Relaxed structures: SnSi4C5

One point defect at a time was put into SnSi4C5: Sn-on-Si antisite (site 1 of 4); Cu interstitial. The perfect cell has 40 atoms. Its lattice was held, and the atoms relaxed.

SnSi4C5 (R3m), relaxed in r2SCAN (VASP):
{"group": "R3m", "cell": {"a": 3.175, "c": 39.226}, "sites": [["C", "3a", 0, 0, 0.003], ["C", "3a", 0, 0, 0.1308], ["C", "3a", 0, 0, 0.4], ["C", "3a", 0, 0, 0.6069], ["C", "3a", 0, 0, 0.8606], ["Si", "3a", 0, 0, 0.051], ["Si", "3a", 0, 0, 0.1789], ["Si", "3a", 0, 0, 0.4483], ["Si", "3a", 0, 0, 0.6539], ["Sn", "3a", 0, 0, 0.9167]]}

A neutral Sn-on-Si antisite (site 1 of 4) in SnSi4C5 (R3m), 40-atom cell, relaxed in r2SCAN (VASP):
{"group": "R3m", "cell": {"a": 6.35, "c": 39.226}, "sites": [["C", "3a", 0, 0, 0.0982], ["C", "3a", 0, 0, 0.3699], ["C", "3a", 0, 0, 0.497], ["C", "3a", 0, 0, 0.6388], ["C", "3a", 0, 0, 0.8997], ["C", "9b", 0.0015, 0.5007, 0.369], ["C", "9b", 0.0019, 0.501, 0.8927], ["C", "9b", 0.1668, 0.3336, 0.4332], ["C", "9b", 0.168, 0.336, 0.9737], ["C", "9b", 0.1795, 0.359, 0.8286], ["Si", "3a", 0, 0, 0.0507], ["Si", "3a", 0, 0, 0.3222], ["Si", "3a", 0, 0, 0.4489], ["Si", "9b", 0.0015, 0.5008, 0.3211], ["Si", "9b", 0.0044, 0.5022, 0.8455], ["Si", "9b", 0.1667, 0.3334, 0.3851], ["Si", "9b", 0.1688, 0.3377, 0.7813], ["Sn", "3a", 0, 0, 0.5823], ["Sn", "3a", 0, 0, 0.8468], ["Sn", "9b", 0.1707, 0.3414, 0.9182]]}

A neutral Cu interstitial in SnSi4C5 (R3m), 40-atom cell, relaxed in r2SCAN (VASP):
{"group": "R3m", "cell": {"a": 6.35, "c": 39.226}, "sites": [["C", "3a", 0, 0, 0.0997], ["C", "3a", 0, 0, 0.3696], ["C", "3a", 0, 0, 0.4961], ["C", "3a", 0, 0, 0.6397], ["C", "3a", 0, 0, 0.8908], ["C", "9b", 0.0004, 0.5002, 0.1], ["C", "9b", 0.0011, 0.5006, 0.3703], ["C", "9b", 0.1671, 0.3343, 0.8295], ["C", "9b", 0.1698, 0.3396, 0.2251], ["C", "9b", 0.1706, 0.3411, 0.9741], ["Cu", "3a", 0, 0, 0.9561], ["Si", "3a", 0, 0, 0.0519], ["Si", "3a", 0, 0, 0.3215], ["Si", "3a", 0, 0, 0.4484], ["Si", "3a", 0, 0, 0.8442], ["Si", "9b", 0.0021, 0.501, 0.0521], ["Si", "9b", 0.014, 0.507, 0.3233], ["Si", "9b", 0.1669, 0.3337, 0.7817], ["Si", "9b", 0.1674, 0.3347, 0.1781], ["Sn", "3a", 0, 0, 0.5838], ["Sn", "9b", 0.1698, 0.3397, 0.914]]}

A neutral Cu interstitial in SnSi4C5 (R3m), 40-atom cell, relaxed in PBEsol (VASP):
{"group": "R3m", "cell": {"a": 6.347, "c": 39.21}, "sites": [["C", "3a", 0, 0, 0.0038], ["C", "3a", 0, 0, 0.1306], ["C", "3a", 0, 0, 0.4002], ["C", "3a", 0, 0, 0.6087], ["C", "3a", 0, 0, 0.8605], ["C", "9b", 0.0008, 0.5004, 0.0036], ["C", "9b", 0.007, 0.5035, 0.6081], ["C", "9b", 0.0072, 0.5036, 0.8595], ["C", "9b", 0.1669, 0.3338, 0.7333], ["C", "9b", 0.1672, 0.3344, 0.4629], ["Cu", "3a", 0, 0, 0.544], ["Si", "3a", 0, 0, 0.0517], ["Si", "3a", 0, 0, 0.1786], ["Si", "3a", 0, 0, 0.4482], ["Si", "3a", 0, 0, 0.6558], ["Si", "9b", 0.0011, 0.5006, 0.6553], ["Si", "9b", 0.1667, 0.3334, 0.385], ["Si", "9b", 0.1677, 0.3355, 0.7813], ["Si", "9b", 0.1736, 0.3473, 0.51], ["Sn", "3a", 0, 0, 0.916], ["Sn", "9b", 0.0075, 0.5038, 0.9192]]}
